Relaxed structures: CaPd

One point defect at a time was put into CaPd: Pd vacancy; O interstitial; B interstitial. The perfect cell has 32 atoms. Its lattice was held, and the atoms relaxed.

CaPd (Pm-3m), relaxed in r2SCAN+rVV10:
{"group": "Pm-3m", "cell": {"a": 3.485}, "sites": [["Ca", "1a", 0, 0, 0], ["Pd", "1b", 0.5, 0.5, 0.5]]}

A neutral Pd vacancy in CaPd (Pm-3m), 32-atom cell, relaxed in r2SCAN:
{"group": "Fm-3m", "cell": {"a": 14.022}, "sites": [["Ca", "32f", 0.1255, 0.1255, 0.1255], ["Ca", "32f", 0.1261, 0.1261, 0.3739], ["Pd", "4a", 0, 0, 0], ["Pd", "8c", 0.25, 0.25, 0.25], ["Pd", "24d", 0, 0.25, 0.25], ["Pd", "24e", 0, 0, 0.2481]]}

A neutral Pd vacancy in CaPd (Pm-3m), 32-atom cell, relaxed in PBEsol:
{"group": "Fm-3m", "cell": {"a": 13.879}, "sites": [["Ca", "32f", 0.1255, 0.1255, 0.1255], ["Ca", "32f", 0.1259, 0.1259, 0.3741], ["Pd", "4a", 0, 0, 0], ["Pd", "8c", 0.25, 0.25, 0.25], ["Pd", "24d", 0, 0.25, 0.25], ["Pd", "24e", 0, 0, 0.2474]]}

A neutral Pd vacancy in CaPd (Pm-3m), 32-atom cell, relaxed in r2SCAN+rVV10:
{"group": "Fm-3m", "cell": {"a": 13.94}, "sites": [["Ca", "32f", 0.1256, 0.1256, 0.1256], ["Ca", "32f", 0.1258, 0.1258, 0.3742], ["Pd", "4a", 0, 0, 0], ["Pd", "8c", 0.25, 0.25, 0.25], ["Pd", "24d", 0, 0.25, 0.25], ["Pd", "24e", 0, 0, 0.2477]]}

A neutral O interstitial in CaPd (Pm-3m), 32-atom cell, relaxed in r2SCAN:
{"group": "I4/mmm", "cell": {"a": 9.915, "c": 14.022}, "sites": [["Ca", "8i", 0, 0.2491, 0], ["Ca", "8j", 0, 0.2353, 0.5], ["Ca", "16n", 0, 0.257, 0.2474], ["O", "2b", 0, 0, 0.5], ["Pd", "4e", 0, 0, 0.1309], ["Pd", "4e", 0, 0, 0.3408], ["Pd", "8g", 0, 0.5, 0.1162], ["Pd", "16m", 0.2496, 0.2496, 0.3743]]}

A neutral O interstitial in CaPd (Pm-3m), 32-atom cell, relaxed in PBEsol:
{"group": "I4/mmm", "cell": {"a": 9.814, "c": 13.879}, "sites": [["Ca", "8i", 0, 0.2485, 0], ["Ca", "8j", 0, 0.2361, 0.5], ["Ca", "16n", 0, 0.2574, 0.2477], ["O", "2b", 0, 0, 0.5], ["Pd", "4e", 0, 0, 0.1316], ["Pd", "4e", 0, 0, 0.3418], ["Pd", "8g", 0, 0.5, 0.1157], ["Pd", "16m", 0.2499, 0.2499, 0.374]]}

A neutral O interstitial in CaPd (Pm-3m), 32-atom cell, relaxed in r2SCAN+rVV10:
{"group": "I4/mmm", "cell": {"a": 9.857, "c": 13.94}, "sites": [["Ca", "8i", 0, 0.2489, 0], ["Ca", "8j", 0, 0.2358, 0.5], ["Ca", "16n", 0, 0.2572, 0.2474], ["O", "2b", 0, 0, 0.5], ["Pd", "4e", 0, 0, 0.1304], ["Pd", "4e", 0, 0, 0.3409], ["Pd", "8g", 0, 0.5, 0.1162], ["Pd", "16m", 0.2496, 0.2496, 0.3743]]}

A neutral B interstitial in CaPd (Pm-3m), 32-atom cell, relaxed in r2SCAN:
{"group": "I4/mmm", "cell": {"a": 9.915, "c": 14.022}, "sites": [["B", "2b", 0, 0, 0.5], ["Ca", "8i", 0, 0.2462, 0], ["Ca", "8j", 0, 0.2644, 0.5], ["Ca", "16n", 0, 0.254, 0.2484], ["Pd", "4e", 0, 0, 0.1331], ["Pd", "4e", 0, 0, 0.3628], ["Pd", "8g", 0, 0.5, 0.1265], ["Pd", "16m", 0.2493, 0.2493, 0.1251]]}

A neutral B interstitial in CaPd (Pm-3m), 32-atom cell, relaxed in PBEsol:
{"group": "I4/mmm", "cell": {"a": 9.814, "c": 13.879}, "sites": [["B", "2b", 0, 0, 0.5], ["Ca", "8i", 0, 0.2462, 0], ["Ca", "8j", 0, 0.264, 0.5], ["Ca", "16n", 0, 0.2544, 0.2484], ["Pd", "4e", 0, 0, 0.1332], ["Pd", "4e", 0, 0, 0.3615], ["Pd", "8g", 0, 0.5, 0.1261], ["Pd", "16m", 0.2495, 0.2495, 0.1252]]}

A neutral B interstitial in CaPd (Pm-3m), 32-atom cell, relaxed in r2SCAN+rVV10:
{"group": "I4/mmm", "cell": {"a": 9.857, "c": 13.94}, "sites": [["B", "2b", 0, 0, 0.5], ["Ca", "8i", 0, 0.2462, 0], ["Ca", "8j", 0, 0.2645, 0.5], ["Ca", "16n", 0, 0.254, 0.2483], ["Pd", "4e", 0, 0, 0.1324], ["Pd", "4e", 0, 0, 0.362], ["Pd", "8g", 0, 0.5, 0.1265], ["Pd", "16m", 0.2496, 0.2496, 0.1252]]}
